InAl3Sb2As2 (P3m1)

InAl3Sb2As2 was modelled from InAl3P2As2 (P3m1; itself made from AlAs by substitution) by replacing P by Sb.

The geometry is from r2SCAN (our DFT code, 500 eV cutoff) under symmetry constraints. Single-point runs followed with the hybrid HSE06 (VASP).

Computing times, on virtual CPUs of a shared AMD EPYC server
Method | k-points | One run
r2SCAN (our DFT code) | 7×7×2 | 37 s on 1 CPU
r2SCAN+D3(BJ) (GPAW) | 7×7×2 | not given
TASK (VASP) | 7×7×2 | not given
PBE0 (VASP) | 4×4×1 | not given
HSE06 (VASP) | 4×4×1 | not given
One run is the wall time to compute the 8-atom cell from scratch, at fixed geometry with those k-points, plus any analysis of its bands, orbitals and charges, which differs between methods.

Spin-orbit coupling is left out of the properties listed below, though the crystal holds Sb. For the thermal conductivity, force constants were fitted to randomly displaced supercells, with k-meshes of their own, for the phonons' Boltzmann equation with three-phonon, four-phonon and isotope scattering. The crystal is perfect, ordered and at its 0 K volume, and conduction and scattering by electrons are left out. With r2SCAN or PBEsol, half of about 90 measured crystals came within a fifth and nine in ten within a factor of 2, not counting the softest and most anharmonic, for which no value is given. Where a gap was too narrow for Born charges, long-range dipole forces are left out, which in tests changed a value by up to about 10%. A random alloy can conduct several times less than an ordered one, and tens of times less if its masses differ widely. A learned potential lacks long-range dipole forces, and is typically 10 to 25% from DFT.

The crystal is trigonal (P3m1). Its primitive cell in extended XYZ format, in Å:
8
Lattice="4.2416 0 0 -2.1208 3.6734 0 0 0 14.0626" pbc="T T T"
Al 2.121 1.224 3.616
Al 0 2.449 6.829
Al 2.121 1.224 10.462
Sb 0 2.449 9.506
Sb 2.121 1.224 13.114
As 0 2.449 2.892
As 2.121 1.224 6.095
In 0 2.449 0.25

Band gap (eV): r2SCAN gives 0.19, HSE06 gives 0.42
Formation energy (eV/atom): r2SCAN gives −0.341
Volume per atom (Å³): r2SCAN gives 27.39
Mean lattice thermal conductivity at 300 K (W/(m K)): r2SCAN gives 15.8

The r2SCAN gap is so narrow that the bands may be crossed or inverted. PBE0 typically makes a semiconductor's gap 0.5 eV too wide. The hybrid PBE0 in the program VASP disagrees on the band gap, giving 1.07 eV. TASK in the program VASP disagrees on the band gap, giving 0.87 eV.

At 0 K, r2SCAN finds no imaginary vibration at the zone centre.